Relaxed structures: HfS3

Biaxial strain was applied to HfS3 in the (010) plane. Positive strain is tensile. The atoms and the rest of the lattice relaxed, so that the only stress is the imposed one.

HfS3 (Cmcm), unstable to distortion according to a learned potential, relaxed in HSE06+D3 (VASP):
{"group": "Cmcm", "cell": {"a": 5.075, "b": 18.459, "c": 3.578}, "sites": [["Hf", "4c", 0, 0.1756, 0.75], ["S", "4c", 0, 0.2755, 0.25], ["S", "8g", 0.2028, 0.0921, 0.25]]}

HfS3 (Cmcm), unstable to distortion according to a learned potential, relaxed in rev-vdW-DF2 (VASP):
{"group": "Cmcm", "cell": {"a": 5.08, "b": 18.087, "c": 3.586}, "sites": [["Hf", "4c", 0, 0.1737, 0.25], ["S", "4c", 0, 0.2766, 0.75], ["S", "8g", 0.2069, 0.0879, 0.75]]}

HfS3 (Cmcm), -1% biaxial strain in the (010) plane, relaxed in HSE06+D3 (VASP):
{"group": "Cmcm", "cell": {"a": 5.024, "b": 18.539, "c": 3.542}, "sites": [["Hf", "4c", 0, 0.1753, 0.75], ["S", "4c", 0, 0.2754, 0.25], ["S", "8g", 0.2048, 0.0917, 0.25]]}

HfS3 (Cmcm), -1% biaxial strain in the (010) plane, relaxed in rev-vdW-DF2 (VASP):
{"group": "Cmcm", "cell": {"a": 5.03, "b": 18.174, "c": 3.55}, "sites": [["Hf", "4c", 0, 0.1734, 0.75], ["S", "4c", 0, 0.2765, 0.25], ["S", "8g", 0.2091, 0.0875, 0.25]]}

HfS3 (Cmcm), -1% biaxial strain in the (010) plane, relaxed in r2SCAN+D3(BJ) (VASP):
{"group": "Cmcm", "cell": {"a": 5.033, "b": 18.207, "c": 3.549}, "sites": [["Hf", "4c", 0, 0.1739, 0.25], ["S", "4c", 0, 0.276, 0.75], ["S", "8g", 0.2058, 0.0884, 0.75]]}

HfS3 (Cmcm), +1% biaxial strain in the (010) plane, relaxed in HSE06+D3 (VASP):
{"group": "Cmcm", "cell": {"a": 5.126, "b": 18.375, "c": 3.614}, "sites": [["Hf", "4c", 0, 0.1759, 0.75], ["S", "4c", 0, 0.2756, 0.25], ["S", "8g", 0.2007, 0.0925, 0.25]]}

HfS3 (Cmcm), +1% biaxial strain in the (010) plane, relaxed in rev-vdW-DF2 (VASP):
{"group": "Cmcm", "cell": {"a": 5.131, "b": 17.997, "c": 3.621}, "sites": [["Hf", "4c", 0, 0.1739, 0.75], ["S", "4c", 0, 0.2767, 0.25], ["S", "8g", 0.2048, 0.0883, 0.25]]}

HfS3 (Cmcm), +1% biaxial strain in the (010) plane, relaxed in r2SCAN+D3(BJ) (VASP):
{"group": "Cmcm", "cell": {"a": 5.134, "b": 18.038, "c": 3.62}, "sites": [["Hf", "4c", 0, 0.1744, 0.25], ["S", "4c", 0, 0.2762, 0.75], ["S", "8g", 0.2017, 0.0892, 0.75]]}

HfS3 (Cmcm), +2% biaxial strain in the (010) plane, relaxed in HSE06+D3 (VASP):
{"group": "Cmcm", "cell": {"a": 5.177, "b": 18.3, "c": 3.649}, "sites": [["Hf", "4c", 0, 0.1761, 0.75], ["S", "4c", 0, 0.2757, 0.25], ["S", "8g", 0.1987, 0.093, 0.25]]}

HfS3 (Cmcm), +2% biaxial strain in the (010) plane, relaxed in rev-vdW-DF2 (VASP):
{"group": "Cmcm", "cell": {"a": 5.182, "b": 17.906, "c": 3.657}, "sites": [["Hf", "4c", 0, 0.1742, 0.75], ["S", "4c", 0, 0.2768, 0.25], ["S", "8g", 0.2027, 0.0886, 0.25]]}

HfS3 (Cmcm), +2% biaxial strain in the (010) plane, relaxed in r2SCAN+D3(BJ) (VASP):
{"group": "Cmcm", "cell": {"a": 5.185, "b": 17.953, "c": 3.656}, "sites": [["Hf", "4c", 0, 0.1746, 0.75], ["S", "4c", 0, 0.2763, 0.25], ["S", "8g", 0.1996, 0.0896, 0.25]]}

HfS3 (Cmcm), +2% biaxial strain in the (010) plane, other dimensions held, relaxed in HSE06+D3 (VASP):
{"group": "Cmcm", "cell": {"a": 5.177, "b": 18.46, "c": 3.649}, "sites": [["Hf", "4c", 0, 0.1767, 0.75], ["S", "4c", 0, 0.2754, 0.25], ["S", "8g", 0.1987, 0.0941, 0.25]]}

HfS3 (Cmcm), +2% biaxial strain in the (010) plane, other dimensions held, relaxed in rev-vdW-DF2 (VASP):
{"group": "Cmcm", "cell": {"a": 5.182, "b": 18.087, "c": 3.657}, "sites": [["Hf", "4c", 0, 0.1747, 0.75], ["S", "4c", 0, 0.2765, 0.25], ["S", "8g", 0.2027, 0.0899, 0.25]]}

HfS3 (Cmcm), +2% biaxial strain in the (010) plane, other dimensions held, relaxed in r2SCAN+D3(BJ) (VASP):
{"group": "Cmcm", "cell": {"a": 5.185, "b": 18.124, "c": 3.656}, "sites": [["Hf", "4c", 0, 0.1752, 0.75], ["S", "4c", 0, 0.2759, 0.25], ["S", "8g", 0.1997, 0.0908, 0.25]]}
